TiIrCoCu (Pmmm)

TiIrCoCu was modelled from TiRhCoCu (Pmmm) by replacing Rh by Ir.

Method
Structure relaxed by PBEsol in the program VASP. Also run on that structure: MS2 (GPAW). Relaxed separately: the machine-learned potential MACE-MPA-0.

Computing times, on virtual CPUs of a shared Intel Xeon server
Method | k-points | One run
PBEsol (VASP) | 10×10×10 | not given
MS2 (GPAW) | 10×10×10 | 10 min on 8 CPUs
mBEEF (VASP) | 10×10×10 | not given
MACE-MPA-0 | n/a | under 1 s on 1 CPU
PBEsol+DMFT (w2dynamics) | 14×12×12 | not given
One run is the wall time to compute the 4-atom cell from scratch, at fixed geometry with those k-points, plus any analysis of its bands, orbitals and charges, which differs between methods. DMFT's k-points and times are for primitive cells, which can have fewer atoms, and one run covers its bands and all the iterations of its loop.

The anisotropy is the energy with the spins across an axis, as a mean over such directions, less that with them along it. Here that axis is the orthorhombic axis of 3.77 Å. It is the spin-orbit part alone, with no dipolar or shape energy, for a perfectly ordered crystal at 0 K, from the magnetic force theorem on a finer k-mesh than the one listed (in the first method, 18×17×17). In tests on 17 metals, PBEsol gave the measured sign for 16, but came within a factor of two for only 10. Bulk TiIrCoCu was computed with parallel spins. At its relaxed geometry under PBEsol, the lower of two antiparallel starts ends within 15 meV per magnetic atom, so the true order is left open.

Structure
The crystal is orthorhombic (Pmmm). Its primitive cell in POSCAR format:
TiIrCoCu
1.0
3.5447 0 0
0 3.7496 0
0 0 3.7659
Ti Co Cu Ir
1 1 1 1
Direct
0 0 0
0.5 0 0.5
0 0.5 0.5
0.5 0.5 0

Properties
Method | Formation energy (eV/atom) | Spin moment per atom (μB) | Volume per atom (Å³) | Magnetocrystalline anisotropy (positive for an easy axis), in meV/atom
PBEsol | −0.401 | 0.16 | 12.51 | 0.017
MACE-MPA-0 | −0.382 | n/a | 13.07 | n/a
MS2 | n/a | 0.24 | n/a | n/a

It has no band gap in PBEsol, and the states at the Fermi level are mainly Co d and Ir d. Dynamical mean-field theory (PBEsol+DMFT in w2dynamics; U = 7.3 eV and J = 0.88 eV on Co d; U = 3.7 eV and J = 0.57 eV on Ti d) describes the paramagnet at 600 K. Such results depend on U and J. The paramagnet is a Fermi liquid. It has a mass enhancement of 1.6 and no large unscreened d moment.

Stability
At 0 K, MACE-MPA-0 finds no imaginary vibration in a supercell of 32 atoms.